Tetragonal TiRu8 from first principles

This crystal was derived from TaCo8 (I4/mmm) by replacing Co by Ru, then replacing Ta by Ti.

The geometry is from r2SCAN (VASP, 450 eV cutoff) under symmetry constraints. Values from the machine-learned potential PET-MAD-S 1.6 follow a separate relaxation.

Computing times, on virtual CPUs of a shared Intel Xeon server
Method | k-points | One run
r2SCAN (VASP) | 10×10×10 | 3.6 min on 8 CPUs
PET-MAD-S 1.6 | n/a | under 1 s on 1 CPU
One run is the wall time to compute the 9-atom cell from scratch, at fixed geometry with those k-points, plus any analysis of its bands, orbitals and charges, which differs between methods.

The density of states is a broadened average over interpolated bands, and can be 20% or more from the value at the Fermi level itself. The k-mesh alone can make changes of about 3% in the density of states, so its trend here is hardly resolved.

data_TiRu8
_symmetry_space_group_name_H-M 'I4/mmm'
_symmetry_Int_Tables_number 139
_cell_length_a 8.11
_cell_length_b 8.11
_cell_length_c 3.796
_cell_angle_alpha 90
_cell_angle_beta 90
_cell_angle_gamma 90
loop_
_atom_site_label
_atom_site_fract_x
_atom_site_fract_y
_atom_site_fract_z
Ru1 0.3281 0.3281 0
Ru2 0 0.3371 0
Ti1 0 0 0

At 0 K, PET-MAD-S 1.6 finds no imaginary vibration in a supercell of 72 atoms.

Method | Formation energy (eV/atom) | Volume per atom (Å³) | Bulk modulus (GPa) | Density of states at E_F (states/eV per atom)
r2SCAN | −0.018 | 13.87 | n/a | 1.06
PET-MAD-S 1.6 | −0.017 | 13.83 | 244 | n/a

It has no band gap in r2SCAN, and the states at the Fermi level are mainly Ru d.